Crystal record: Lu6P3As2Bi (C2/m)

Lu6P3As2Bi was built from La6P3As2Bi (C2/m) by replacing La by Lu.

r2SCAN: meta-GGA DFT (VASP), gave the structure
PBEsol: plane-wave DFT (VASP), relaxed for itself
PET-OMat-S: machine-learned potential, relaxed for itself

Computing times, on virtual CPUs of a shared Intel Xeon server
Method | k-points | One run
r2SCAN (VASP) | 7×4×7 | not given
r2SCAN (GPAW) | 7×4×7 | 30 min on 8 CPUs
PBEsol (VASP) | 7×4×7 | not given
HSE06 (VASP) | 4×2×4 | not given
PET-OMat-S | n/a | under 1 s on 1 CPU
One run is the wall time to compute the 12-atom cell from scratch, at fixed geometry with those k-points, plus any analysis of its bands, orbitals and charges, which differs between methods.

The formation energy's elemental references include orthorhombic P. The density of states is a broadened average over interpolated bands, and can be 20% or more from the value at the Fermi level itself.

data_Lu6P3As2Bi
_symmetry_space_group_name_H-M 'C2/m'
_symmetry_Int_Tables_number 12
_cell_length_a 17.565
_cell_length_b 4.003
_cell_length_c 8.094
_cell_angle_alpha 90
_cell_angle_beta 103.46
_cell_angle_gamma 90
loop_
_atom_site_label
_atom_site_fract_x
_atom_site_fract_y
_atom_site_fract_z
P1 0 0 0.5
P2 0.3343 0 0.1682
As1 0.3331 0 0.6651
Lu1 0.1672 0 0.5874
Lu2 0.1753 0 0.0852
Lu3 0.499 0 0.2715
Bi1 0 0 0

Property | r2SCAN | PBEsol | PET-OMat-S
Formation energy (eV/atom) | −1.578 | −1.373 | −1.362
Volume per atom (Å³) | 23.06 | 22.21 | 23.26
Bulk modulus (GPa) | n/a | n/a | 80
Density of states within 0.4 eV of E_F (states/eV per atom) | 0.11 | 0.16 | n/a

It has no band gap in r2SCAN, and the states at the Fermi level are mainly Lu d and Bi p.

At 0 K, PET-OMat-S finds no imaginary vibration in a supercell of 24 atoms.